Relaxed structures: NiO

In NiO, every O atom was replaced by S or Se. Each began in the structure of NiO, and the atoms and the lattice relaxed within its symmetry.

NiS (Fm-3m), spin-polarized, relaxed in PBE (VASP):
{"group": "Fm-3m", "cell": {"a": 4.74}, "sites": [["Ni", "4a", 0, 0, 0], ["S", "4b", 0, 0, 0.5]]}

NiSe (R-3m), spin-polarized, relaxed in PBE (VASP):
{"group": "R-3m", "cell": {"a": 3.528, "c": 8.665}, "sites": [["Ni", "3a", 0, 0, 0], ["Se", "3b", 0, 0, 0.5]]}
